Relaxed structures: Ta4Mo3Ir

The amount of Hf in Ta4Mo3Ir was varied, by putting it in place of one Ta atom (next to 4 Ir and 4 Mo) in cells of 32, 16 and 8 atoms. In each cell the atoms and the lattice relaxed.

Ta4Mo3Ir (Pmmm), relaxed in HSE06:
{"group": "Pmmm", "cell": {"a": 3.201, "b": 4.526, "c": 9.03}, "sites": [["Ir", "1h", 0.5, 0.5, 0.5], ["Mo", "1f", 0.5, 0.5, 0], ["Mo", "2s", 0.5, 0, 0.2562], ["Ta", "1a", 0, 0, 0], ["Ta", "1c", 0, 0, 0.5], ["Ta", "2r", 0, 0.5, 0.2472]]}

Hf substituting for Ta (next to 4 Ir and 4 Mo) in Ta4Mo3Ir (Pmmm), 6.25% Hf, relaxed in r2SCAN:
{"group": "Fmmm", "cell": {"a": 9.062, "b": 12.886, "c": 18.133}, "sites": [["Hf", "4b", 0, 0, 0.5], ["Ir", "16o", 0.2484, 0.1265, 0], ["Mo", "16k", 0.25, 0.1249, 0.25], ["Mo", "16m", 0, 0.1246, 0.1225], ["Mo", "16m", 0, 0.1265, 0.3762], ["Ta", "4a", 0, 0, 0], ["Ta", "8c", 0, 0.25, 0.25], ["Ta", "8h", 0, 0.2489, 0], ["Ta", "8i", 0, 0, 0.2498], ["Ta", "16j", 0.25, 0.25, 0.1262], ["Ta", "16n", 0.2497, 0, 0.374]]}

Hf substituting for Ta (next to 4 Ir and 4 Mo) in Ta4Mo3Ir (Pmmm), 6.25% Hf, relaxed in PBEsol:
{"group": "Fmmm", "cell": {"a": 8.999, "b": 12.826, "c": 18.013}, "sites": [["Hf", "4b", 0, 0, 0.5], ["Ir", "16o", 0.2485, 0.1263, 0], ["Mo", "16k", 0.25, 0.1249, 0.25], ["Mo", "16m", 0, 0.1247, 0.1227], ["Mo", "16m", 0, 0.1264, 0.3761], ["Ta", "4a", 0, 0, 0], ["Ta", "8c", 0, 0.25, 0.25], ["Ta", "8h", 0, 0.249, 0], ["Ta", "8i", 0, 0, 0.2498], ["Ta", "16j", 0.25, 0.25, 0.1262], ["Ta", "16n", 0.2498, 0, 0.374]]}

Hf substituting for Ta (next to 4 Ir and 4 Mo) in Ta4Mo3Ir (Pmmm), 6.25% Hf, relaxed in r2SCAN+SOC:
{"group": "Fmmm", "cell": {"a": 9.062, "b": 12.886, "c": 18.13}, "sites": [["Hf", "4b", 0, 0, 0.5], ["Ir", "16o", 0.2484, 0.1266, 0], ["Mo", "16k", 0.25, 0.1249, 0.25], ["Mo", "16m", 0, 0.1247, 0.1225], ["Mo", "16m", 0, 0.1264, 0.3762], ["Ta", "4a", 0, 0, 0], ["Ta", "8c", 0, 0.25, 0.25], ["Ta", "8h", 0, 0.2491, 0], ["Ta", "8i", 0, 0, 0.2498], ["Ta", "16j", 0.25, 0.25, 0.1261], ["Ta", "16n", 0.2498, 0, 0.3741]]}

Hf substituting for Ta (next to 4 Ir and 4 Mo) in Ta4Mo3Ir (Pmmm), 6.25% Hf, relaxed in HSE06:
{"group": "Fmmm", "cell": {"a": 9.071, "b": 12.78, "c": 18.142}, "sites": [["Hf", "4a", 0, 0, 0], ["Ir", "16o", 0.2484, 0.1266, 0.5], ["Mo", "16k", 0.25, 0.1249, 0.25], ["Mo", "16m", 0, 0.1246, 0.3778], ["Mo", "16m", 0, 0.1266, 0.1236], ["Ta", "4b", 0, 0, 0.5], ["Ta", "8c", 0, 0.25, 0.25], ["Ta", "8h", 0, 0.249, 0.5], ["Ta", "8i", 0, 0, 0.2503], ["Ta", "16j", 0.25, 0.25, 0.1269], ["Ta", "16n", 0.2496, 0, 0.1267]]}

Hf substituting for Ta (next to 4 Ir and 4 Mo) in Ta4Mo3Ir (Pmmm), 12.5% Hf, relaxed in r2SCAN:
{"group": "Fmmm", "cell": {"a": 6.457, "b": 9.069, "c": 18.177}, "sites": [["Hf", "4a", 0, 0, 0], ["Ir", "8e", 0.25, 0.25, 0], ["Mo", "8f", 0.25, 0.25, 0.25], ["Mo", "16n", 0.2478, 0, 0.3759], ["Ta", "4b", 0, 0, 0.5], ["Ta", "8i", 0, 0, 0.2503], ["Ta", "16m", 0, 0.25, 0.1261]]}

Hf substituting for Ta (next to 4 Ir and 4 Mo) in Ta4Mo3Ir (Pmmm), 12.5% Hf, relaxed in PBEsol:
{"group": "Fmmm", "cell": {"a": 6.42, "b": 9.019, "c": 18.042}, "sites": [["Hf", "4a", 0, 0, 0], ["Ir", "8e", 0.25, 0.25, 0], ["Mo", "8f", 0.25, 0.25, 0.25], ["Mo", "16n", 0.248, 0, 0.3758], ["Ta", "4b", 0, 0, 0.5], ["Ta", "8i", 0, 0, 0.2502], ["Ta", "16m", 0, 0.2499, 0.3739]]}

Hf substituting for Ta (next to 4 Ir and 4 Mo) in Ta4Mo3Ir (Pmmm), 12.5% Hf, relaxed in r2SCAN+SOC:
{"group": "Fmmm", "cell": {"a": 6.457, "b": 9.065, "c": 18.17}, "sites": [["Hf", "4a", 0, 0, 0], ["Ir", "8e", 0.25, 0.25, 0], ["Mo", "8f", 0.25, 0.25, 0.25], ["Mo", "16n", 0.2479, 0, 0.3759], ["Ta", "4b", 0, 0, 0.5], ["Ta", "8i", 0, 0, 0.2503], ["Ta", "16m", 0, 0.25, 0.126]]}

Hf substituting for Ta (next to 4 Ir and 4 Mo) in Ta4Mo3Ir (Pmmm), 12.5% Hf, relaxed in HSE06:
{"group": "Fmmm", "cell": {"a": 6.415, "b": 9.063, "c": 18.188}, "sites": [["Hf", "4a", 0, 0, 0], ["Ir", "8e", 0.25, 0.25, 0], ["Mo", "8f", 0.25, 0.25, 0.25], ["Mo", "16n", 0.2477, 0, 0.3761], ["Ta", "4b", 0, 0, 0.5], ["Ta", "8i", 0, 0, 0.2504], ["Ta", "16m", 0, 0.2499, 0.1267]]}

Hf substituting for Ta (next to 4 Ir and 4 Mo) in Ta4Mo3Ir (Pmmm), 25% Hf, relaxed in r2SCAN:
8
Lattice="3.2229 0 0 0 4.5425 0 0 0 9.1615" pbc="T T T"
Ta 0 0 0
Mo 1.611 2.271 0
Mo 1.611 0 2.267
Ta 0 2.271 2.263
Hf 0 0 4.581
Ir 1.611 2.271 4.581
Mo 1.611 0 6.894
Ta 0 2.271 6.898

Hf substituting for Ta (next to 4 Ir and 4 Mo) in Ta4Mo3Ir (Pmmm), 25% Hf, relaxed in PBEsol:
8
Lattice="3.2069 0 0 0 4.5152 0 0 0 9.0886" pbc="T T T"
Ta 0 0 0
Mo 1.603 2.258 0
Ta 0 2.258 2.246
Mo 1.603 0 2.251
Hf 0 0 4.544
Ir 1.603 2.258 4.544
Mo 1.603 0 6.838
Ta 0 2.258 6.843

Hf substituting for Ta (next to 4 Ir and 4 Mo) in Ta4Mo3Ir (Pmmm), 25% Hf, relaxed in r2SCAN+SOC:
8
Lattice="3.2242 0 0 0 4.5432 0 0 0 9.1526" pbc="T T T"
Ta 0 0 0
Mo 1.612 2.272 0
Mo 1.612 0 2.266
Ta 0 2.272 2.263
Hf 0 0 4.576
Ir 1.612 2.272 4.576
Mo 1.612 0 6.887
Ta 0 2.272 6.89

Hf substituting for Ta (next to 4 Ir and 4 Mo) in Ta4Mo3Ir (Pmmm), 25% Hf, relaxed in HSE06:
8
Lattice="3.2151 0 0 0 4.5353 0 0 0 9.1524" pbc="T T T"
Ta 0 0 0
Mo 1.608 2.268 0
Mo 1.608 0 2.262
Ta 0 2.268 2.255
Hf 0 0 4.576
Ir 1.608 2.268 4.576
Mo 1.608 0 6.89
Ta 0 2.268 6.897
